Relaxed structures: Sc5HfN6

In Sc5HfN6, every Sc atom was replaced by Al, In or Lu. Each began in the structure of Sc5HfN6, and the atoms and the lattice relaxed within its symmetry.

Al5HfN6 (C2/m), relaxed in PBEsol (VASP):
{"group": "C2/m", "cell": {"a": 5.087, "b": 8.819, "c": 5.073, "beta": 109.43}, "sites": [["Al", "2a", 0, 0, 0], ["Al", "4g", 0, 0.3308, 0], ["Al", "4h", 0, 0.1673, 0.5], ["Hf", "2d", 0, 0.5, 0.5], ["N", "4i", 0.2379, 0, 0.7644], ["N", "8j", 0.2381, 0.1755, 0.2437]]}

In5HfN6 (C2/m), relaxed in PBEsol (VASP):
{"group": "C2/m", "cell": {"a": 5.769, "b": 9.92, "c": 5.724, "beta": 110.03}, "sites": [["Hf", "2d", 0, 0.5, 0.5], ["In", "2a", 0, 0, 0], ["In", "4g", 0, 0.3313, 0], ["In", "4h", 0, 0.1657, 0.5], ["N", "4i", 0.2369, 0.5, 0.2641], ["N", "8j", 0.24, 0.3401, 0.7466]]}

Lu5HfN6 (C2/m), relaxed in PBEsol (VASP):
{"group": "C2/m", "cell": {"a": 5.712, "b": 9.888, "c": 5.71, "beta": 109.48}, "sites": [["Hf", "2d", 0, 0.5, 0.5], ["Lu", "2a", 0, 0, 0], ["Lu", "4g", 0, 0.3331, 0], ["Lu", "4h", 0, 0.1664, 0.5], ["N", "4i", 0.2415, 0.5, 0.2563], ["N", "8j", 0.2425, 0.3387, 0.7433]]}

Lu5HfN6 (C2/m), held on the lattice of Sc5HfN6, relaxed in r2SCAN (VASP):
{"group": "C2/m", "cell": {"a": 5.521, "b": 9.557, "c": 5.519, "beta": 109.48}, "sites": [["Hf", "2d", 0, 0.5, 0.5], ["Lu", "2a", 0, 0, 0], ["Lu", "4g", 0, 0.3321, 0], ["Lu", "4h", 0, 0.1663, 0.5], ["N", "4i", 0.2421, 0.5, 0.2552], ["N", "8j", 0.2432, 0.3381, 0.7439]]}

Lu5HfN6 (C2/m), held on the lattice of Sc5HfN6, relaxed in PBEsol (VASP):
{"group": "C2/m", "cell": {"a": 5.479, "b": 9.484, "c": 5.477, "beta": 109.48}, "sites": [["Hf", "2d", 0, 0.5, 0.5], ["Lu", "2a", 0, 0, 0], ["Lu", "4g", 0, 0.3322, 0], ["Lu", "4h", 0, 0.1663, 0.5], ["N", "4i", 0.2429, 0.5, 0.2547], ["N", "8j", 0.2438, 0.3376, 0.7444]]}
